Relaxed structures: NbCuSe2

One point defect at a time was put into NbCuSe2: Nb vacancy; Cu interstitial; H interstitial. The perfect cell has 32 atoms. Its lattice was held, and the atoms relaxed.

NbCuSe2 (P63mc), relaxed in r2SCAN:
{"group": "P6_3mc", "cell": {"a": 3.553, "c": 13.795}, "sites": [["Cu", "2b", "1/3", "2/3", 0.0004], ["Nb", "2b", "1/3", "2/3", 0.2153], ["Se", "2b", "1/3", "2/3", 0.5932], ["Se", "2b", "1/3", "2/3", 0.8327]]}

NbCuSe2 (P63mc), relaxed in PBEsol:
{"group": "P6_3mc", "cell": {"a": 3.506, "c": 13.735}, "sites": [["Cu", "2b", "1/3", "2/3", 0.4997], ["Nb", "2b", "1/3", "2/3", 0.2848], ["Se", "2b", "1/3", "2/3", 0.6671], ["Se", "2b", "1/3", "2/3", 0.9068]]}

A neutral Nb vacancy in NbCuSe2 (P63mc), 32-atom cell, relaxed in r2SCAN:
{"group": "P3m1", "cell": {"a": 7.106, "c": 13.795}, "sites": [["Cu", "1a", 0, 0, 0.9969], ["Cu", "1c", "2/3", "1/3", 0.4982], ["Cu", "3d", 0.0535, 0.5267, 0.0006], ["Cu", "3d", 0.1711, 0.3423, 0.4992], ["Nb", "1c", "2/3", "1/3", 0.7162], ["Nb", "3d", 0.0203, 0.5102, 0.2167], ["Nb", "3d", 0.1666, 0.3331, 0.7137], ["Se", "1a", 0, 0, 0.591], ["Se", "1a", 0, 0, 0.8303], ["Se", "1c", "2/3", "1/3", 0.0998], ["Se", "1c", "2/3", "1/3", 0.3297], ["Se", "3d", 0.0022, 0.5011, 0.8325], ["Se", "3d", 0.1597, 0.3193, 0.0963], ["Se", "3d", 0.1649, 0.3299, 0.3326], ["Se", "3d", 0.501, 0.0019, 0.5936]]}

A neutral Nb vacancy in NbCuSe2 (P63mc), 32-atom cell, relaxed in PBEsol:
{"group": "P3m1", "cell": {"a": 7.012, "c": 13.735}, "sites": [["Cu", "1a", 0, 0, 0.9954], ["Cu", "1c", "2/3", "1/3", 0.4984], ["Cu", "3d", 0.0661, 0.533, 0.0008], ["Cu", "3d", 0.1719, 0.3438, 0.4987], ["Nb", "1c", "2/3", "1/3", 0.7167], ["Nb", "3d", 0.0147, 0.5074, 0.216], ["Nb", "3d", 0.1664, 0.3328, 0.7133], ["Se", "1a", 0, 0, 0.5902], ["Se", "1a", 0, 0, 0.83], ["Se", "1c", "2/3", "1/3", 0.0972], ["Se", "1c", "2/3", "1/3", 0.3302], ["Se", "3d", 0.0036, 0.5018, 0.8331], ["Se", "3d", 0.157, 0.314, 0.0986], ["Se", "3d", 0.1637, 0.3273, 0.3323], ["Se", "3d", 0.5012, 0.0024, 0.5937]]}

A neutral Cu interstitial in NbCuSe2 (P63mc), 32-atom cell, relaxed in r2SCAN:
{"group": "P3m1", "cell": {"a": 7.106, "c": 13.795}, "sites": [["Cu", "1a", 0, 0, 0.4184], ["Cu", "1a", 0, 0, 0.9996], ["Cu", "1c", "2/3", "1/3", 0.5007], ["Cu", "3d", 0.004, 0.502, 0.0002], ["Cu", "3d", 0.1801, 0.3602, 0.5003], ["Nb", "1a", 0, 0, 0.2148], ["Nb", "1c", "2/3", "1/3", 0.7181], ["Nb", "3d", 0.1661, 0.3323, 0.7167], ["Nb", "3d", 0.5035, 0.007, 0.2129], ["Se", "1a", 0, 0, 0.5951], ["Se", "1a", 0, 0, 0.8332], ["Se", "1c", "2/3", "1/3", 0.0884], ["Se", "1c", "2/3", "1/3", 0.3329], ["Se", "3d", 0.0011, 0.5005, 0.8337], ["Se", "3d", 0.1657, 0.3315, 0.0923], ["Se", "3d", 0.1727, 0.3454, 0.3308], ["Se", "3d", 0.5012, 0.0024, 0.5958]]}

A neutral Cu interstitial in NbCuSe2 (P63mc), 32-atom cell, relaxed in PBEsol:
{"group": "P3m1", "cell": {"a": 7.012, "c": 13.735}, "sites": [["Cu", "1a", 0, 0, 0.4188], ["Cu", "1a", 0, 0, 0.9997], ["Cu", "1c", "2/3", "1/3", 0.5008], ["Cu", "3d", 0.0062, 0.5031, 0.0001], ["Cu", "3d", 0.1837, 0.3674, 0.4994], ["Nb", "1a", 0, 0, 0.2153], ["Nb", "1c", "2/3", "1/3", 0.7187], ["Nb", "3d", 0.1657, 0.3313, 0.7165], ["Nb", "3d", 0.5038, 0.0076, 0.2124], ["Se", "1a", 0, 0, 0.5944], ["Se", "1a", 0, 0, 0.8336], ["Se", "1c", "2/3", "1/3", 0.0874], ["Se", "1c", "2/3", "1/3", 0.3332], ["Se", "3d", 0.0018, 0.5009, 0.834], ["Se", "3d", 0.1654, 0.3308, 0.0928], ["Se", "3d", 0.1735, 0.3471, 0.3306], ["Se", "3d", 0.5016, 0.0032, 0.5967]]}

A neutral H interstitial in NbCuSe2 (P63mc), 32-atom cell, relaxed in r2SCAN:
{"group": "P3m1", "cell": {"a": 7.106, "c": 13.795}, "sites": [["Cu", "1b", "1/3", "2/3", 0.5002], ["Cu", "1c", "2/3", "1/3", 0.9966], ["Cu", "3d", 0.1667, 0.3333, 0.0004], ["Cu", "3d", 0.3346, 0.1673, 0.5024], ["H", "1a", 0, 0, 0.2109], ["Nb", "1b", "1/3", "2/3", 0.7156], ["Nb", "1c", "2/3", "1/3", 0.2159], ["Nb", "3d", 0.1639, 0.3277, 0.2164], ["Nb", "3d", 0.3319, 0.166, 0.7155], ["Se", "1b", "1/3", "2/3", 0.0939], ["Se", "1b", "1/3", "2/3", 0.3324], ["Se", "1c", "2/3", "1/3", 0.5942], ["Se", "1c", "2/3", "1/3", 0.8309], ["Se", "3d", 0.1667, 0.3334, 0.8327], ["Se", "3d", 0.167, 0.334, 0.593], ["Se", "3d", 0.3381, 0.1691, 0.3353], ["Se", "3d", 0.3389, 0.1694, 0.09]]}

A neutral H interstitial in NbCuSe2 (P63mc), 32-atom cell, relaxed in PBEsol:
{"group": "P3m1", "cell": {"a": 7.012, "c": 13.735}, "sites": [["Cu", "1b", "1/3", "2/3", 0.5006], ["Cu", "1c", "2/3", "1/3", 0.9966], ["Cu", "3d", 0.166, 0.3321, 0.0003], ["Cu", "3d", 0.3348, 0.1674, 0.5021], ["H", "1a", 0, 0, 0.2105], ["Nb", "1b", "1/3", "2/3", 0.7155], ["Nb", "1c", "2/3", "1/3", 0.2158], ["Nb", "3d", 0.1652, 0.3303, 0.2162], ["Nb", "3d", 0.3317, 0.1658, 0.7153], ["Se", "1b", "1/3", "2/3", 0.0929], ["Se", "1b", "1/3", "2/3", 0.3333], ["Se", "1c", "2/3", "1/3", 0.5944], ["Se", "1c", "2/3", "1/3", 0.8311], ["Se", "3d", 0.1667, 0.3333, 0.8329], ["Se", "3d", 0.1669, 0.3339, 0.5931], ["Se", "3d", 0.3374, 0.1687, 0.3353], ["Se", "3d", 0.3386, 0.1693, 0.0906]]}
